HfNb5CN5 (P4mm)

This crystal was derived from ZrNb5CN5 (P4mm; itself made from NbN by substitution) by replacing Zr by Hf.

How was it computed?
VASP relaxed the cell in PBEsol, with PBE PAW potentials (C, N, Nb_sv, Hf_pv), a 520 eV cutoff, Gaussian smearing of 0.1 eV. A copy was also relaxed with the machine-learned potential PET-OMat-S.

Computing times, on virtual CPUs of a shared server
Method | k-points | One run
PBEsol (VASP) | 10×10×3 | not given
r2SCAN (Quantum ESPRESSO) | 10×10×3 | 18 min on 4 CPUs
PET-OMat-S | n/a | under 1 s on 1 CPU
One run is the wall time to compute the 12-atom cell from scratch, at fixed geometry with those k-points, plus any analysis of its bands, orbitals and charges, which differs between methods.

A machine-learned potential finds that this structure, once disturbed, distorts and gains at least 10 meV per atom. The density of states is a broadened average over interpolated bands, and can be 20% or more from the value at the Fermi level itself. The formation energy's elemental references include diamond-cubic C.

What does the calculation predict?
Property | Method and value
Formation energy (eV/atom) | PBEsol gives −1.261, PET-OMat-S gives −1.047
Volume per atom (Å³) | PBEsol gives 10.75, PET-OMat-S gives 11.30
Density of states within 0.4 eV of E_F (states/eV per atom) | PBEsol gives 0.44

It has no band gap in PBEsol, and the states at the Fermi level are mainly Nb d.

What is known of its stability?
At 0 K, PET-OMat-S finds it unstable against strain.

Where are the atoms?
The crystal is tetragonal, P4mm (No. 99), with a = 3.118 Å, c = 13.276 Å. Its sites are C 1b (1/2, 1/2, 0.1647); N 1a (0, 0, 0.9976), 1a (0, 0, 0.3335), 1b (1/2, 1/2, 0.5007), 1a (0, 0, 0.6634), 1b (1/2, 1/2, 0.8394); Hf 1a (0, 0, 0.5000); Nb 1a (0, 0, 0.1675), 1b (1/2, 1/2, 0.3249), 1b (1/2, 1/2, 0.6753), 1a (0, 0, 0.8272), 1b (1/2, 1/2, 0.0058).